Relaxed structures: TaNb2

In TaNb2, every Nb atom was replaced by V or W. Each began in the structure of TaNb2, and the atoms and the lattice relaxed within its symmetry.

TaNb2 (Cmcm), relaxed in SG4 (VASP):
{"group": "Cmcm", "cell": {"a": 3.284, "b": 13.867, "c": 4.641}, "sites": [["Nb", "4c", 0, 0.2488, 0.25], ["Nb", "4c", 0, 0.416, 0.75], ["Ta", "4c", 0, 0.0826, 0.75]]}

TaNb2 (Cmcm), relaxed in HSEsol+SOC (our DFT code):
{"group": "Cmcm", "cell": {"a": 3.276, "b": 13.916, "c": 4.619}, "sites": [["Nb", "4c", 0, 0.2484, 0.25], ["Nb", "4c", 0, 0.4159, 0.75], ["Ta", "4c", 0, 0.0821, 0.75]]}

TaV2 (Cmcm), relaxed in r2SCAN (our DFT code):
{"group": "Cmcm", "cell": {"a": 3.098, "b": 12.976, "c": 4.452}, "sites": [["Ta", "4c", 0, 0.0857, 0.75], ["V", "4c", 0, 0.2442, 0.25], ["V", "4c", 0, 0.4074, 0.75]]}

TaV2 (Cmcm), relaxed in PBEsol (our DFT code):
{"group": "Cmcm", "cell": {"a": 3.073, "b": 12.933, "c": 4.401}, "sites": [["Ta", "4c", 0, 0.0856, 0.75], ["V", "4c", 0, 0.2447, 0.25], ["V", "4c", 0, 0.4079, 0.75]]}

TaV2 (Cmcm), relaxed in SG4 (VASP):
{"group": "Cmcm", "cell": {"a": 3.08, "b": 12.972, "c": 4.406}, "sites": [["Ta", "4c", 0, 0.0855, 0.75], ["V", "4c", 0, 0.2448, 0.25], ["V", "4c", 0, 0.4081, 0.75]]}

TaV2 (Cmcm), relaxed in r2SCAN+SOC (our DFT code):
{"group": "Cmcm", "cell": {"a": 3.101, "b": 12.948, "c": 4.452}, "sites": [["Ta", "4c", 0, 0.0855, 0.75], ["V", "4c", 0, 0.2442, 0.25], ["V", "4c", 0, 0.4072, 0.75]]}

TaV2 (Cmcm), relaxed in HSEsol+SOC (our DFT code):
{"group": "Cmcm", "cell": {"a": 3.069, "b": 12.483, "c": 4.522}, "sites": [["Ta", "4c", 0, 0.0851, 0.75], ["V", "4c", 0, 0.2421, 0.25], ["V", "4c", 0, 0.4052, 0.75]]}

TaW2 (Cmcm), relaxed in r2SCAN (our DFT code):
{"group": "Cmcm", "cell": {"a": 3.204, "b": 13.632, "c": 4.53}, "sites": [["Ta", "4c", 0, 0.0829, 0.75], ["W", "4c", 0, 0.2471, 0.25], ["W", "4c", 0, 0.4134, 0.75]]}

TaW2 (Cmcm), relaxed in PBEsol (our DFT code):
{"group": "Cmcm", "cell": {"a": 3.188, "b": 13.549, "c": 4.509}, "sites": [["Ta", "4c", 0, 0.083, 0.75], ["W", "4c", 0, 0.2474, 0.25], ["W", "4c", 0, 0.4138, 0.75]]}

TaW2 (Cmcm), relaxed in SG4 (VASP):
{"group": "Cmcm", "cell": {"a": 3.192, "b": 13.569, "c": 4.516}, "sites": [["Ta", "4c", 0, 0.083, 0.75], ["W", "4c", 0, 0.2474, 0.25], ["W", "4c", 0, 0.4137, 0.75]]}

TaW2 (Cmcm), relaxed in r2SCAN+SOC (our DFT code):
{"group": "Cmcm", "cell": {"a": 3.204, "b": 13.624, "c": 4.533}, "sites": [["Ta", "4c", 0, 0.0829, 0.75], ["W", "4c", 0, 0.2472, 0.25], ["W", "4c", 0, 0.4135, 0.75]]}

TaW2 (Cmcm), relaxed in HSE06 (our DFT code):
{"group": "Cmcm", "cell": {"a": 3.196, "b": 13.647, "c": 4.518}, "sites": [["Ta", "4c", 0, 0.0828, 0.75], ["W", "4c", 0, 0.2467, 0.25], ["W", "4c", 0, 0.413, 0.75]]}

TaW2 (Cmcm), relaxed in HSEsol+SOC (our DFT code):
{"group": "Cmcm", "cell": {"a": 3.181, "b": 13.55, "c": 4.498}, "sites": [["Ta", "4c", 0, 0.0829, 0.75], ["W", "4c", 0, 0.247, 0.25], ["W", "4c", 0, 0.4133, 0.75]]}

TaW2 (Cmcm), held on the lattice of TaNb2, relaxed in r2SCAN (our DFT code):
{"group": "Cmcm", "cell": {"a": 3.308, "b": 13.964, "c": 4.685}, "sites": [["Ta", "4c", 0, 0.0829, 0.75], ["W", "4c", 0, 0.2464, 0.25], ["W", "4c", 0, 0.4125, 0.75]]}

TaW2 (Cmcm), held on the lattice of TaNb2, relaxed in PBEsol (our DFT code):
{"group": "Cmcm", "cell": {"a": 3.282, "b": 13.851, "c": 4.637}, "sites": [["Ta", "4c", 0, 0.083, 0.75], ["W", "4c", 0, 0.2468, 0.25], ["W", "4c", 0, 0.413, 0.75]]}

TaW2 (Cmcm), held on the lattice of TaNb2, relaxed in SG4 (VASP):
{"group": "Cmcm", "cell": {"a": 3.284, "b": 13.865, "c": 4.641}, "sites": [["Ta", "4c", 0, 0.083, 0.75], ["W", "4c", 0, 0.2468, 0.25], ["W", "4c", 0, 0.413, 0.75]]}

TaW2 (Cmcm), held on the lattice of TaNb2, relaxed in r2SCAN+SOC (our DFT code):
{"group": "Cmcm", "cell": {"a": 3.307, "b": 13.969, "c": 4.683}, "sites": [["Ta", "4c", 0, 0.0829, 0.75], ["W", "4c", 0, 0.2464, 0.25], ["W", "4c", 0, 0.4126, 0.75]]}

TaW2 (Cmcm), held on the lattice of TaNb2, relaxed in HSEsol+SOC (our DFT code):
{"group": "Cmcm", "cell": {"a": 3.276, "b": 13.915, "c": 4.618}, "sites": [["Ta", "4c", 0, 0.0828, 0.75], ["W", "4c", 0, 0.2463, 0.25], ["W", "4c", 0, 0.4125, 0.75]]}
